Crystal record: W3Zr4MoSi8 (Pm)

This crystal was modelled from W3Ti4MoSi8 (Pm; itself made from TiSi by substitution) by replacing Ti by Zr.

Method
Structure relaxed by PBEsol in the program GPAW. Relaxed separately: the machine-learned potential MACE-MPA-0 and r2SCAN (our DFT code).

Computing times, on virtual CPUs of a shared Intel Xeon (Granite Rapids) server
Method | k-points | One run
PBEsol (GPAW) | 5×8×3 | 2.8 min on 8 CPUs
r2SCAN (our DFT code) | 5×8×3 | not given
MACE-MPA-0 | n/a | under 1 s on 1 CPU
One run is the wall time to compute the 16-atom cell from scratch, at fixed geometry with those k-points, plus any analysis of its bands, orbitals and charges, which differs between methods.

The density of states is a broadened average over interpolated bands, and can be 20% or more from the value at the Fermi level itself.

Structure
Monoclinic, Pm (No. 6), with a = 6.667 Å, b = 3.737 Å, c = 10.029 Å, β = 91.3°
Si 1a (0.543, 0, 0.4268), 1b (0.458, 1/2, 0.0665), 1b (0.946, 1/2, 0.1607), 1a (0.028, 0, 0.3017), 1a (0.544, 0, 0.9350), 1b (0.458, 1/2, 0.5722), 1b (0.971, 1/2, 0.6979), 1a (0.053, 0, 0.8389)
Zr 1b (0.317, 1/2, 0.3068), 1b (0.825, 1/2, 0.4338), 1a (0.682, 0, 0.6939), 1a (0.176, 0, 0.5673)
Mo 1a (0.657, 0, 0.1887)
W 1a (0.202, 0, 0.0618), 1b (0.342, 1/2, 0.8111), 1b (0.799, 1/2, 0.9369)

Properties
Property | PBEsol | MACE-MPA-0 | r2SCAN
Formation energy (eV/atom) | −0.486 | −0.450 | −0.421
Volume per atom (Å³) | 15.61 | 15.95 | 15.82
Bulk modulus (GPa) | n/a | 180 | n/a
Density of states within 0.4 eV of E_F (states/eV per atom) | 0.58 | n/a | 0.49

It has no band gap in PBEsol, and the states at the Fermi level are mainly W d, Zr d and Mo d.

Stability
At 0 K, MACE-MPA-0 finds it unstable, with imaginary vibration in a supercell of 64 atoms (down to 78i cm⁻¹).